Relaxed structures: SnGe3

Films of SnGe3 with (001) faces were cut to different thicknesses. Hydrogen caps every broken bond. Indices refer to the conventional cell of the ordered crystal (C2/m). On the cubic axes of the simpler crystal in which Ge and Sn aren't told apart, (001) is of the type {311}. The in-plane lattice was held at the bulk's, and all atoms relaxed.

SnGe3 (C2/m), relaxed in PBEsol (GPAW):
{"group": "C2/m", "cell": {"a": 13.87, "b": 4.147, "c": 7.268, "beta": 99.93}, "sites": [["Ge", "4i", 0.0198, 0, 0.3366], ["Ge", "4i", 0.0356, 0.5, 0.85], ["Ge", "4i", 0.2171, 0.5, 0.9187], ["Sn", "4i", 0.2118, 0, 0.3884]]}

The (001) surface of SnGe3 (C2/m), 7.2 Å film, hydrogen-capped, relaxed in PBEsol (GPAW):
14
Lattice="4.1466 0 0 -2.0733 6.9348 0 0 0 20.7058" pbc="T T F"
H 1.347 4.103 6.497
H 2.8 4.103 6.497
H 0 0.314 6.759
Sn 0 3.713 7.485
Ge 0 1.151 8.087
Ge 2.073 0.575 9.325
Ge 0 5.059 9.742
Ge 2.073 4.382 10.964
Ge 2.073 1.932 11.38
Ge 0 1.355 12.619
Sn 2.073 5.728 13.221
H 0 2.193 13.946
H -0.726 5.339 14.209
H 0.726 5.339 14.209

The (001) surface of SnGe3 (C2/m), 14.3 Å film, hydrogen-capped, relaxed in PBEsol (GPAW):
22
Lattice="4.1466 0 0 -2.0733 6.9348 0 0 0 27.8649" pbc="T T F"
H 1.355 4.054 6.424
H 2.792 4.054 6.424
H 0 0.286 6.894
Sn 0 3.718 7.425
Ge 0 1.191 8.179
Ge 2.073 0.599 9.423
Ge 0 5.059 9.686
Ge 2.073 4.361 10.887
Ge 2.073 1.954 11.504
Ge 0 1.4 12.788
Sn 2.073 5.726 13.116
Sn 0 4.969 14.749
Ge 0 2.36 15.076
Ge 2.073 1.805 16.361
Ge 0 6.334 16.978
Ge 2.073 5.636 18.179
Ge 2.073 3.16 18.442
Ge 0 2.569 19.686
Sn 0 0.041 20.44
H 0 3.474 20.971
H -0.718 6.64 21.441
H 0.718 6.64 21.441

The (001) surface of SnGe3 (C2/m), 21.5 Å film, hydrogen-capped, relaxed in PBEsol (GPAW):
30
Lattice="4.1466 0 0 -2.0733 6.9348 0 0 0 35.024" pbc="T T F"
H 1.355 4.061 6.408
H 2.791 4.061 6.408
H 0 0.296 6.94
Sn 0 3.739 7.413
Ge 0 1.222 8.212
Ge 2.073 0.629 9.458
Ge 0 5.082 9.673
Ge 2.073 4.378 10.867
Ge 2.073 1.986 11.544
Ge 0 1.434 12.84
Sn 2.073 5.751 13.083
Sn 0 4.978 14.703
Ge 0 2.389 15.147
Ge 2.073 1.83 16.45
Ge 0 6.33 16.925
Ge 2.073 5.618 18.099
Ge 2.073 3.183 18.574
Ge 0 2.624 19.877
Sn 0 0.035 20.321
Sn 0 6.197 21.941
Ge 0 3.579 22.184
Ge 2.073 3.027 23.48
Ge 2.073 0.635 24.157
Ge 2.073 6.866 25.351
Ge 2.073 4.384 25.566
Ge 0 3.791 26.812
Sn 0 1.274 27.611
H 0 4.717 28.084
H 1.355 0.952 28.616
H 2.791 0.952 28.616
